Cubic Ba4Ag from first principles

Ba4Ag was derived from Ba4Pt (Pm-3m) by replacing Pt by Ag.

The geometry is from r2SCAN (our DFT code, 500 eV cutoff) under symmetry constraints. Values from the hybrid HSE06 (our DFT code) follow a separate relaxation.

Computing times, on virtual CPUs of a shared AMD EPYC server
Method | k-points | One run
r2SCAN (our DFT code) | 7×7×7 | 26 s on 1 CPU
r2SCAN+D3(BJ)-ATM (our DFT code) | 7×7×7 | 21 s on 1 CPU
HSE06 (our DFT code) | 6×6×6 | 31 s on 8 CPUs
One run is the wall time to compute the 5-atom cell from scratch, at fixed geometry with those k-points, plus any analysis of its bands, orbitals and charges, which differs between methods.

The plasma energy is the unscreened one, from the bands' slopes on the Fermi surface, which was sampled on a fine grid of its own, and not on the k-mesh. It is not the plasmon's energy, which is shifted by transitions between bands. Among metals that have been measured, Drude fits to optical data mostly come within 10% of such values for simple and noble metals. They are up to about 40% lower for transition metals and their compounds, and lower still for strongly correlated ones. The product ρλ of resistivity and mean free path follows from the Fermi surface alone, which was sampled on a fine grid of its own, and not on the k-mesh. It assumes one mean free path λ for all electrons, and gives neither ρ nor λ by itself. The smaller it is, the less resistivity a thin film's or wire's surfaces add. As a guide to real films it is rough: among metals that have been measured, fits to resistivity against thickness match it for some, and are larger for most, at times tenfold. HSE06 tends to make a metal's bands too wide and its moments too large, so a GGA is often nearer to measurement.

The crystal is cubic (Pm-3m). Its primitive cell in fractional coordinates:
a, b, c = 6.663, 6.663, 6.663 Å; α, β, γ = 90°, 90°, 90°
Ba 0 0 0
Ba 0 0.5 0.5
Ba 0.5 0 0.5
Ba 0.5 0.5 0
Ag 0.5 0.5 0.5

Property | r2SCAN | HSE06
Formation energy (eV/atom) | −0.072 | −0.081
Volume per atom (Å³) | 59.15 | 60.61
Drude plasma energy (mean over directions), in eV | 1.93 | n/a
Resistivity times mean free path, ρλ (mean over directions), in 10⁻¹⁶ Ω m² | 51.7 | n/a

It has no band gap in r2SCAN, and the states at the Fermi level are mainly Ba d and Ba s. It has none in HSE06 either. Local-orbital vdW-DF-C09 in the program SIESTA disagrees on the volume per atom, giving 49.64 Å³. WC in the program Quantum ESPRESSO disagrees on the volume per atom, giving 54.58 Å³.

At 0 K, r2SCAN finds no imaginary vibration in a supercell of 40 atoms, though the machine-learned potential SevenNet-0 finds a vibration that is very soft or unstable.